Crystal record: ReW3S4Se4 (R3m)

ReW3S4Se4 was derived from MoSSe (R3m; itself made from MoS2 by substitution) by replacing Mo by W, then replacing 25% of the W by Re in an ordered pattern.

Method
Structure relaxed by PBE+D3(BJ) in the program GPAW.

Computing times, on virtual CPUs of a shared server
Method | k-points | One run
PBE+D3(BJ) (GPAW) | 7×7×7 | 3.2 min on 6 CPUs
One run is the wall time to compute the 12-atom cell from scratch, at fixed geometry with those k-points, plus any analysis of its bands, orbitals and charges, which differs between methods.

The density of states is a broadened average over interpolated bands, and can be 20% or more from the value at the Fermi level itself. The orbitals' densities at the program's own Fermi level add up to more than the PBE+D3(BJ) density of states. Two such values in three are over 10% too low, and some by half. The formation energy's elemental references include the S8 molecule.

Properties
Property | PBE+D3(BJ)
Formation energy (eV/atom) | −0.630
Volume per atom (Å³) | 18.16
Density of states within 0.4 eV of E_F (states/eV per atom) | 0.29

It has no band gap in PBE+D3(BJ), and the states at the Fermi level are mainly W d and Re d.

Stability
Its PBE+D3(BJ) energy of mixing from WSSe and ReSSe in the R3m structure is +5 meV/atom.

Structure
The crystal is trigonal (R3m). Its primitive cell in fractional coordinates:
a, b, c = 6.37, 6.37, 7.211 Å; α, β, γ = 90°, 116.21°, 120°
S 0.0089 0.2523 0.2612
S 0.0089 0.7566 0.2612
S 0.5046 0.2523 0.2612
S 0.5075 0.7538 0.2613
Se 0.1518 0.0759 0.7286
Se 0.1534 0.5767 0.7301
Se 0.6526 0.0759 0.7286
Se 0.6526 0.5767 0.7286
Re 0.0088 0.0044 0.0132
W 0.0075 0.5037 0.0114
W 0.5076 0.0039 0.0114
W 0.5076 0.5037 0.0114